K2Hf2Br5Cl (Amm2)

This crystal was built from KTiCl3 (P63/mmc) by replacing Ti by Hf, then replacing 83.3% of the Cl by Br in an ordered pattern.

r2SCAN: meta-GGA DFT (VASP), gave the structure
PBEsol: plane-wave DFT (VASP), relaxed for itself
MACE-MPA-0: machine-learned potential, relaxed for itself

Computing times, on virtual CPUs of a shared AMD EPYC server
Method | k-points | One run
r2SCAN (VASP) | 5×5×6 | not given
r2SCAN (GPAW) | 5×5×6 | 21 min on 8 CPUs
PBEsol (VASP) | 5×5×6 | not given
MS-B86bl (VASP) | 5×5×6 | not given
MACE-MPA-0 | n/a | under 1 s on 1 CPU
One run is the wall time to compute the 10-atom cell from scratch, at fixed geometry with those k-points, plus any analysis of its bands, orbitals and charges, which differs between methods.

A machine-learned potential finds that this structure, once disturbed, distorts and gains at least 16 meV per atom. The formation energy's elemental references include the Br2 molecule. The density of states is a broadened average over interpolated bands, and can be 20% or more from the value at the Fermi level itself.

data_K2Hf2Br5Cl
_symmetry_space_group_name_H-M 'Amm2'
_symmetry_Int_Tables_number 38
_cell_length_a 5.498
_cell_length_b 7.992
_cell_length_c 13.482
_cell_angle_alpha 90
_cell_angle_beta 90
_cell_angle_gamma 90
loop_
_atom_site_label
_atom_site_fract_x
_atom_site_fract_y
_atom_site_fract_z
Br1 0 0.2435 0.4035
Br2 0.5 0.2648 0.0841
Br3 0 0 0.174
Cl1 0.5 0 0.8315
K1 0 0 0.6853
K2 0.5 0 0.3389
Hf1 0.2507 0 0.9974

Property | Method and value
Formation energy (eV/atom) | r2SCAN gives −1.540, PBEsol gives −1.399, MACE-MPA-0 gives −1.384
Volume per atom (Å³) | r2SCAN gives 29.62, PBEsol gives 28.63, MACE-MPA-0 gives 31.44
Density of states within 0.4 eV of E_F (states/eV per atom) | r2SCAN gives 0.37, PBEsol gives 0.37

It has no band gap in r2SCAN, and the states at the Fermi level are mainly Hf d. The hybrid HSE06 in the program VASP has no result, as it failed a test of convergence.

At 0 K, MACE-MPA-0 finds it unstable, with imaginary vibration at the zone centre (down to 35i cm⁻¹).